Hexagonal LuMn3NiB from first principles

The starting structure is that of LuNi4B (P6/mmm), with the Ni on one of its sites replaced by Mn.

VASP relaxed the atoms and the lattice in PBE, with PBE PAW potentials (B, Mn_pv, Ni_pv, Lu_3), a 520 eV cutoff, Gaussian smearing of 0.1 eV and 6×6×4 k-points along the computed cell's own vectors. The spins are collinear and spin–orbit coupling is left out, so no moment has an orbital part. An atom's moment is the part within a sphere round it, so the atoms' moments needn't add up to the cell's. In a test, such moments on V to Ni lay typically 0.2 to 0.4 μB from measured ordered moments. In a test, a search of spin orders like the one below ended with antiparallel spins for three in four known antiferromagnets, and with parallel ones for seven in eight ferromagnets.

Computing times, on virtual CPUs of a shared server
Method | k-points | Work | Runs | Total CPU time
PBE (VASP) | 6×6×4 | 1 cell of 12 atoms, relaxed | 9 | 10 h
A total includes any relaxation, mostly from another method's geometry, and further runs for band edges, spin states, other properties or references, whose cells and meshes can differ.

The PBE formation energy is against the pure elements, each relaxed by the same method, and has no fitted corrections. In a test on known compounds, such values lay typically 0.05 eV per atom from measured enthalpies, and over 0.18 in one case of ten. It doesn't show whether the crystal is stable against other compounds.

Net spin moment of the 12-atom cell: PBE gives 12.46 μB
Formation energy: PBE gives −0.189 eV/atom
Volume: PBE gives 12.97 Å³ per atom

In PBE the state given has parallel spins, and no gap or one of under 0.1 eV. Its spins started with sizes of 4 μB on Mn and 1.5 μB on Ni. The crystal was first relaxed from a start with parallel spins, and two other patterns of signs were then tried at that geometry. The first state is the one given. The nearest other had antiparallel spins that cancel, and lay 12 meV per atom of Mn or Ni above it. An order that wasn't tried may lie lower. The relaxation kept the symmetry of the atoms and their starting spins. Any distortions of under 0.02 Å were then averaged out.

The crystal is hexagonal (P6/mmm). Its 12-atom cell in JSON:
{"lattice_angstrom": [[5.0444, 0.0, 0.0], [-2.5222, 4.3686, 0.0], [0.0, 0.0, 7.0647]], "species": ["B", "B", "Mn", "Mn", "Mn", "Mn", "Mn", "Mn", "Ni", "Ni", "Lu", "Lu"], "fractional": [[0.3333, 0.6667, 0.5], [0.6667, 0.3333, 0.5], [0.5, 0.0, 0.7132], [0.0, 0.5, 0.7132], [0.5, 0.5, 0.7132], [0.5, 0.0, 0.2868], [0.0, 0.5, 0.2868], [0.5, 0.5, 0.2868], [0.3333, 0.6667, 0.0], [0.6667, 0.3333, 0.0], [0.0, 0.0, 0.0], [0.0, 0.0, 0.5]]}

Spin moments in μB, in the same order of atoms:
PBE: −0.13 −0.13 2.03 2.03 2.03 2.03 2.03 2.03 0.39 0.39 −0.19 −0.15